Relaxed structures: TaNb14Mo

One point defect at a time was put into TaNb14Mo: Nb vacancy (site 4 of 5); Mo-on-Nb antisite (site 4 of 5). The perfect cell has 32 atoms. Its lattice was held, and the atoms relaxed.

A neutral Nb vacancy (site 4 of 5) in TaNb14Mo (P4/mmm), 32-atom cell, relaxed in r2SCAN:
{"group": "Fmmm", "cell": {"a": 13.157, "b": 13.166, "c": 13.166}, "sites": [["Mo", "8i", 0, 0, 0.2519], ["Nb", "4b", 0, 0, 0.5], ["Nb", "8c", 0, 0.25, 0.25], ["Nb", "8d", 0.25, 0, 0.25], ["Nb", "8e", 0.25, 0.25, 0], ["Nb", "8f", 0.25, 0.25, 0.25], ["Nb", "8g", 0.2444, 0, 0.5], ["Nb", "32p", 0.1177, 0.1186, 0.1197], ["Nb", "32p", 0.1268, 0.1257, 0.3702], ["Ta", "8h", 0, 0.2414, 0.5]]}

A neutral Nb vacancy (site 4 of 5) in TaNb14Mo (P4/mmm), 32-atom cell, relaxed in PBEsol:
{"group": "Fmmm", "cell": {"a": 13.036, "b": 13.048, "c": 13.048}, "sites": [["Mo", "8i", 0, 0, 0.2526], ["Nb", "4b", 0, 0, 0.5], ["Nb", "8c", 0, 0.25, 0.25], ["Nb", "8d", 0.25, 0, 0.25], ["Nb", "8e", 0.25, 0.25, 0], ["Nb", "8f", 0.25, 0.25, 0.25], ["Nb", "8g", 0.245, 0, 0.5], ["Nb", "32p", 0.1183, 0.1187, 0.1205], ["Nb", "32p", 0.1267, 0.1259, 0.3709], ["Ta", "8h", 0, 0.243, 0.5]]}

A neutral Mo-on-Nb antisite (site 4 of 5) in TaNb14Mo (P4/mmm), 32-atom cell, relaxed in r2SCAN:
{"group": "Fmmm", "cell": {"a": 13.157, "b": 13.166, "c": 13.166}, "sites": [["Mo", "4a", 0, 0, 0], ["Mo", "8i", 0, 0, 0.2499], ["Nb", "4b", 0, 0, 0.5], ["Nb", "8c", 0, 0.25, 0.25], ["Nb", "8d", 0.25, 0, 0.25], ["Nb", "8e", 0.25, 0.25, 0], ["Nb", "8f", 0.25, 0.25, 0.25], ["Nb", "8g", 0.2485, 0, 0.5], ["Nb", "32p", 0.1221, 0.122, 0.1241], ["Nb", "32p", 0.1243, 0.124, 0.3725], ["Ta", "8h", 0, 0.2481, 0.5]]}

A neutral Mo-on-Nb antisite (site 4 of 5) in TaNb14Mo (P4/mmm), 32-atom cell, relaxed in PBEsol:
{"group": "Fmmm", "cell": {"a": 13.036, "b": 13.048, "c": 13.048}, "sites": [["Mo", "4a", 0, 0, 0], ["Mo", "8i", 0, 0, 0.2498], ["Nb", "4b", 0, 0, 0.5], ["Nb", "8c", 0, 0.25, 0.25], ["Nb", "8d", 0.25, 0, 0.25], ["Nb", "8e", 0.25, 0.25, 0], ["Nb", "8f", 0.25, 0.25, 0.25], ["Nb", "8g", 0.249, 0, 0.5], ["Nb", "32p", 0.1225, 0.1223, 0.1243], ["Nb", "32p", 0.1243, 0.1241, 0.3729], ["Ta", "8h", 0, 0.2487, 0.5]]}
